Relaxed structures: Al2In2PAs3

Biaxial strain was applied to Al2In2PAs3 in the (001) plane. Positive strain is tensile. Indices refer to the conventional cell of the ordered crystal (C2/m). The atoms and the rest of the lattice relaxed, so that the only stress is the imposed one.

Al2In2PAs3 (C2/m), relaxed in PBEsol (our DFT code):
{"group": "C2/m", "cell": {"a": 12.8, "b": 3.806, "c": 6.573, "beta": 99.86}, "sites": [["Al", "4i", 0.1129, 0.5, 0.3589], ["As", "2c", 0, 0, 0.5], ["As", "4i", 0.2443, 0, 0.2869], ["In", "4i", 0.1288, 0, 0.8834], ["P", "2b", 0, 0.5, 0]]}

Al2In2PAs3 (C2/m), relaxed in SOGGA (VASP):
{"group": "C2/m", "cell": {"a": 12.751, "b": 3.79, "c": 6.545, "beta": 99.8}, "sites": [["Al", "4i", 0.1124, 0.5, 0.3583], ["As", "2c", 0, 0, 0.5], ["As", "4i", 0.245, 0, 0.2882], ["In", "4i", 0.1292, 0, 0.8841], ["P", "2b", 0, 0.5, 0]]}

Al2In2PAs3 (C2/m), +1.2% biaxial strain in the (001) plane, relaxed in PBEsol (our DFT code):
{"group": "C2/m", "cell": {"a": 12.952, "b": 3.852, "c": 6.507, "beta": 99.6}, "sites": [["Al", "4i", 0.113, 0.5, 0.3593], ["As", "2c", 0, 0, 0.5], ["As", "4i", 0.2435, 0, 0.2867], ["In", "4i", 0.1282, 0, 0.8834], ["P", "2b", 0, 0.5, 0]]}

Al2In2PAs3 (C2/m), +1.2% biaxial strain in the (001) plane, relaxed in SOGGA (VASP):
{"group": "C2/m", "cell": {"a": 12.904, "b": 3.835, "c": 6.475, "beta": 99.47}, "sites": [["Al", "4i", 0.1125, 0.5, 0.3589], ["As", "2c", 0, 0, 0.5], ["As", "4i", 0.2441, 0, 0.2879], ["In", "4i", 0.1286, 0, 0.8839], ["P", "2b", 0, 0.5, 0]]}

Al2In2PAs3 (C2/m), +1.2% biaxial strain in the (001) plane, relaxed in r2SCAN (our DFT code):
{"group": "C2/m", "cell": {"a": 12.988, "b": 3.874, "c": 6.566, "beta": 100.02}, "sites": [["Al", "4i", 0.1154, 0.5, 0.3605], ["As", "2c", 0, 0, 0.5], ["As", "4i", 0.2425, 0, 0.2815], ["In", "4i", 0.1269, 0, 0.8818], ["P", "2b", 0, 0.5, 0]]}

Al2In2PAs3 (C2/m), +1.2% biaxial strain in the (001) plane, relaxed in HSE06 (our DFT code):
{"group": "C2/m", "cell": {"a": 13.061, "b": 3.836, "c": 6.55, "beta": 100.18}, "sites": [["Al", "4i", 0.113, 0.5, 0.3605], ["As", "2c", 0, 0, 0.5], ["As", "4i", 0.2428, 0, 0.2859], ["In", "4i", 0.1273, 0, 0.8827], ["P", "2b", 0, 0.5, 0]]}

Al2In2PAs3 (C2/m), +2.4% biaxial strain in the (001) plane, relaxed in PBEsol (our DFT code):
{"group": "C2/m", "cell": {"a": 13.106, "b": 3.897, "c": 6.449, "beta": 99.42}, "sites": [["Al", "4i", 0.1131, 0.5, 0.3597], ["As", "2c", 0, 0, 0.5], ["As", "4i", 0.2427, 0, 0.2869], ["In", "4i", 0.1276, 0, 0.8836], ["P", "2b", 0, 0.5, 0]]}

Al2In2PAs3 (C2/m), +2.4% biaxial strain in the (001) plane, relaxed in SOGGA (VASP):
{"group": "C2/m", "cell": {"a": 13.058, "b": 3.881, "c": 6.412, "beta": 99.22}, "sites": [["Al", "4i", 0.1126, 0.5, 0.3595], ["As", "2c", 0, 0, 0.5], ["As", "4i", 0.2433, 0, 0.2879], ["In", "4i", 0.1281, 0, 0.8841], ["P", "2b", 0, 0.5, 0]]}

Al2In2PAs3 (C2/m), +2.4% biaxial strain in the (001) plane, relaxed in r2SCAN (our DFT code):
{"group": "C2/m", "cell": {"a": 13.142, "b": 3.92, "c": 6.518, "beta": 100.02}, "sites": [["Al", "4i", 0.1156, 0.5, 0.3602], ["As", "2c", 0, 0, 0.5], ["As", "4i", 0.2415, 0, 0.2815], ["In", "4i", 0.1262, 0, 0.8822], ["P", "2b", 0, 0.5, 0]]}

Al2In2PAs3 (C2/m), +2.4% biaxial strain in the (001) plane, relaxed in HSE06 (our DFT code):
{"group": "C2/m", "cell": {"a": 13.215, "b": 3.882, "c": 6.504, "beta": 100.24}, "sites": [["Al", "4i", 0.113, 0.5, 0.3603], ["As", "2c", 0, 0, 0.5], ["As", "4i", 0.2416, 0, 0.286], ["In", "4i", 0.1265, 0, 0.8834], ["P", "2b", 0, 0.5, 0]]}

Al2In2PAs3 (C2/m), +3.6% biaxial strain in the (001) plane, relaxed in PBEsol (our DFT code):
{"group": "C2/m", "cell": {"a": 13.26, "b": 3.943, "c": 6.396, "beta": 99.32}, "sites": [["Al", "4i", 0.1131, 0.5, 0.3602], ["As", "2c", 0, 0, 0.5], ["As", "4i", 0.2419, 0, 0.2873], ["In", "4i", 0.1271, 0, 0.8841], ["P", "2b", 0, 0.5, 0]]}

Al2In2PAs3 (C2/m), +3.6% biaxial strain in the (001) plane, relaxed in SOGGA (VASP):
{"group": "C2/m", "cell": {"a": 13.211, "b": 3.926, "c": 6.355, "beta": 99.07}, "sites": [["Al", "4i", 0.1125, 0.5, 0.3601], ["As", "2c", 0, 0, 0.5], ["As", "4i", 0.2426, 0, 0.2884], ["In", "4i", 0.1275, 0, 0.8844], ["P", "2b", 0, 0.5, 0]]}

Al2In2PAs3 (C2/m), +3.6% biaxial strain in the (001) plane, relaxed in r2SCAN (our DFT code):
{"group": "C2/m", "cell": {"a": 13.295, "b": 3.965, "c": 6.479, "beta": 100.11}, "sites": [["Al", "4i", 0.1159, 0.5, 0.36], ["As", "2c", 0, 0, 0.5], ["As", "4i", 0.2406, 0, 0.2816], ["In", "4i", 0.1255, 0, 0.8828], ["P", "2b", 0, 0.5, 0]]}

Al2In2PAs3 (C2/m), +3.6% biaxial strain in the (001) plane, relaxed in HSE06 (our DFT code):
{"group": "C2/m", "cell": {"a": 13.369, "b": 3.927, "c": 6.468, "beta": 100.43}, "sites": [["Al", "4i", 0.113, 0.5, 0.3603], ["As", "2c", 0, 0, 0.5], ["As", "4i", 0.2403, 0, 0.2864], ["In", "4i", 0.1256, 0, 0.8844], ["P", "2b", 0, 0.5, 0]]}

Al2In2PAs3 (C2/m), +3.6% biaxial strain in the (001) plane, other dimensions held, relaxed in PBEsol (our DFT code):
{"group": "C2/m", "cell": {"a": 13.259, "b": 3.943, "c": 6.579, "beta": 100.2}, "sites": [["Al", "4i", 0.1136, 0.5, 0.3593], ["As", "2c", 0, 0, 0.5], ["As", "4i", 0.2416, 0, 0.2864], ["In", "4i", 0.1265, 0, 0.8842], ["P", "2b", 0, 0.5, 0]]}

Al2In2PAs3 (C2/m), +3.6% biaxial strain in the (001) plane, other dimensions held, relaxed in SOGGA (VASP):
{"group": "C2/m", "cell": {"a": 13.21, "b": 3.926, "c": 6.553, "beta": 100.18}, "sites": [["Al", "4i", 0.113, 0.5, 0.3594], ["As", "2c", 0, 0, 0.5], ["As", "4i", 0.2423, 0, 0.2875], ["In", "4i", 0.1271, 0, 0.8846], ["P", "2b", 0, 0.5, 0]]}

Al2In2PAs3 (C2/m), +3.6% biaxial strain in the (001) plane, other dimensions held, relaxed in r2SCAN (our DFT code):
{"group": "C2/m", "cell": {"a": 13.296, "b": 3.965, "c": 6.628, "beta": 100.39}, "sites": [["Al", "4i", 0.1163, 0.5, 0.3586], ["As", "2c", 0, 0, 0.5], ["As", "4i", 0.2401, 0, 0.2804], ["In", "4i", 0.1249, 0, 0.8826], ["P", "2b", 0, 0.5, 0]]}

Al2In2PAs3 (C2/m), +3.6% biaxial strain in the (001) plane, other dimensions held, relaxed in HSE06 (our DFT code):
{"group": "C2/m", "cell": {"a": 13.37, "b": 3.927, "c": 6.609, "beta": 100.55}, "sites": [["Al", "4i", 0.1135, 0.5, 0.3593], ["As", "2c", 0, 0, 0.5], ["As", "4i", 0.2399, 0, 0.2855], ["In", "4i", 0.1251, 0, 0.8843], ["P", "2b", 0, 0.5, 0]]}
